Relaxed structures: Ga3AlP2Sb2

One point defect at a time was put into Ga3AlP2Sb2: Al vacancy; Ga vacancy (site 1 of 2). The perfect cell has 32 atoms. Its lattice was held, and the atoms relaxed.

Ga3AlP2Sb2 (Cmm2), relaxed in LDA (CP2K):
{"group": "Cmm2", "cell": {"a": 8.1, "b": 8.108, "c": 5.752}, "sites": [["Al", "2b", 0, 0.5, 0.5315], ["Ga", "2a", 0, 0, 0.5218], ["Ga", "4c", 0.25, 0.25, 0.9744], ["P", "4e", 0, 0.2483, 0.7495], ["Sb", "4d", 0.2479, 0.5, 0.2495]]}

A neutral Al vacancy in Ga3AlP2Sb2 (Cmm2), 32-atom cell, relaxed in r2SCAN (our DFT code):
{"group": "Fmm2", "cell": {"a": 16.373, "b": 16.383, "c": 11.643}, "sites": [["Al", "4a", 0, 0, 0.9894], ["Al", "8b", 0.25, 0.25, 0.4833], ["Ga", "8c", 0, 0.2482, 0.4843], ["Ga", "8d", 0.2389, 0, 0.4845], ["Ga", "16e", 0.1205, 0.1265, 0.2661], ["Ga", "16e", 0.1219, 0.122, 0.7632], ["P", "8c", 0, 0.1248, 0.3815], ["P", "8c", 0, 0.1249, 0.8802], ["P", "16e", 0.2489, 0.1241, 0.3724], ["Sb", "8d", 0.0952, 0, 0.6181], ["Sb", "8d", 0.1316, 0, 0.1276], ["Sb", "16e", 0.125, 0.2485, 0.6254]]}

A neutral Al vacancy in Ga3AlP2Sb2 (Cmm2), 32-atom cell, relaxed in PBEsol (our DFT code):
{"group": "Fmm2", "cell": {"a": 16.315, "b": 16.337, "c": 11.606}, "sites": [["Al", "4a", 0, 0, 0.9889], ["Al", "8b", 0.25, 0.25, 0.4828], ["Ga", "8c", 0, 0.2482, 0.4833], ["Ga", "8d", 0.2389, 0, 0.485], ["Ga", "16e", 0.1199, 0.1263, 0.2677], ["Ga", "16e", 0.1222, 0.1208, 0.7622], ["P", "8c", 0, 0.122, 0.3859], ["P", "8c", 0, 0.1249, 0.8791], ["P", "16e", 0.249, 0.1239, 0.372], ["Sb", "8d", 0.0944, 0, 0.6144], ["Sb", "8d", 0.1316, 0, 0.128], ["Sb", "16e", 0.1248, 0.2489, 0.626]]}

A neutral Al vacancy in Ga3AlP2Sb2 (Cmm2), 32-atom cell, relaxed in LDA (CP2K):
{"group": "Fmm2", "cell": {"a": 16.2, "b": 16.217, "c": 11.505}, "sites": [["Al", "4a", 0, 0, 0.9893], ["Al", "8b", 0.25, 0.25, 0.4838], ["Ga", "8c", 0, 0.2483, 0.4837], ["Ga", "8d", 0.2389, 0, 0.4852], ["Ga", "16e", 0.1201, 0.1262, 0.2671], ["Ga", "16e", 0.1223, 0.121, 0.7618], ["P", "8c", 0, 0.122, 0.3855], ["P", "8c", 0, 0.1248, 0.879], ["P", "16e", 0.249, 0.124, 0.3722], ["Sb", "8d", 0.0953, 0, 0.6148], ["Sb", "8d", 0.1314, 0, 0.1278], ["Sb", "16e", 0.1247, 0.2489, 0.6259]]}

A neutral Ga vacancy (site 1 of 2) in Ga3AlP2Sb2 (Cmm2), 32-atom cell, relaxed in r2SCAN (our DFT code):
{"group": "C2", "cell": {"a": 16.373, "b": 11.643, "c": 11.581, "beta": 134.98}, "sites": [["Al", "4c", 0.2444, 0.2662, 0.7448], ["Al", "4c", 0.2479, 0.7686, 0.7426], ["Ga", "2a", 0, 0.4858, 0], ["Ga", "2a", 0, 0.9861, 0], ["Ga", "2b", 0, 0.491, 0.5], ["Ga", "4c", 0.0001, 0.2617, 0.744], ["Ga", "4c", 0.0061, 0.7642, 0.2582], ["Ga", "4c", 0.2388, 0.9842, 0.9777], ["Ga", "4c", 0.2489, 0.9834, 0.4999], ["P", "4c", 0.1236, 0.3796, 0.4988], ["P", "4c", 0.1237, 0.8722, 0.9965], ["P", "4c", 0.1255, 0.8792, 0.4982], ["P", "4c", 0.1257, 0.3723, 0.0006], ["Sb", "4c", 0.0961, 0.1174, 0.6909], ["Sb", "4c", 0.1249, 0.1247, 0.2509], ["Sb", "4c", 0.1278, 0.6243, 0.2508], ["Sb", "4c", 0.1321, 0.6271, 0.7633]]}

A neutral Ga vacancy (site 1 of 2) in Ga3AlP2Sb2 (Cmm2), 32-atom cell, relaxed in PBEsol (our DFT code):
{"group": "C2", "cell": {"a": 16.315, "b": 11.606, "c": 11.544, "beta": 134.96}, "sites": [["Al", "4c", 0.2431, 0.2656, 0.7445], ["Al", "4c", 0.2466, 0.7705, 0.7403], ["Ga", "2a", 0, 0.4857, 0], ["Ga", "2a", 0, 0.986, 0], ["Ga", "2b", 0, 0.4911, 0.5], ["Ga", "4c", 0.0023, 0.2604, 0.7456], ["Ga", "4c", 0.0063, 0.7652, 0.2588], ["Ga", "4c", 0.2386, 0.9843, 0.9775], ["Ga", "4c", 0.2488, 0.9823, 0.4997], ["P", "4c", 0.1215, 0.884, 0.4965], ["P", "4c", 0.1227, 0.3787, 0.4976], ["P", "4c", 0.1237, 0.8719, 0.9967], ["P", "4c", 0.1257, 0.3721, 0.0006], ["Sb", "4c", 0.0955, 0.1132, 0.6892], ["Sb", "4c", 0.1254, 0.1251, 0.2514], ["Sb", "4c", 0.1281, 0.6245, 0.2515], ["Sb", "4c", 0.1324, 0.6273, 0.7637]]}

A neutral Ga vacancy (site 1 of 2) in Ga3AlP2Sb2 (Cmm2), 32-atom cell, relaxed in LDA (CP2K):
{"group": "C2", "cell": {"a": 16.2, "b": 11.505, "c": 11.461, "beta": 134.97}, "sites": [["Al", "4c", 0.2433, 0.2646, 0.7447], ["Al", "4c", 0.2466, 0.7696, 0.7407], ["Ga", "2a", 0, 0.4861, 0], ["Ga", "2a", 0, 0.9863, 0], ["Ga", "2b", 0, 0.4909, 0.5], ["Ga", "4c", 0.0023, 0.2604, 0.7459], ["Ga", "4c", 0.006, 0.7651, 0.2585], ["Ga", "4c", 0.2388, 0.985, 0.9779], ["Ga", "4c", 0.2489, 0.9829, 0.4997], ["P", "4c", 0.1218, 0.8838, 0.4971], ["P", "4c", 0.123, 0.3784, 0.4981], ["P", "4c", 0.124, 0.872, 0.997], ["P", "4c", 0.1259, 0.3722, 0.001], ["Sb", "4c", 0.0964, 0.1137, 0.6915], ["Sb", "4c", 0.1254, 0.1252, 0.2514], ["Sb", "4c", 0.1279, 0.6247, 0.2515], ["Sb", "4c", 0.1319, 0.6273, 0.7628]]}
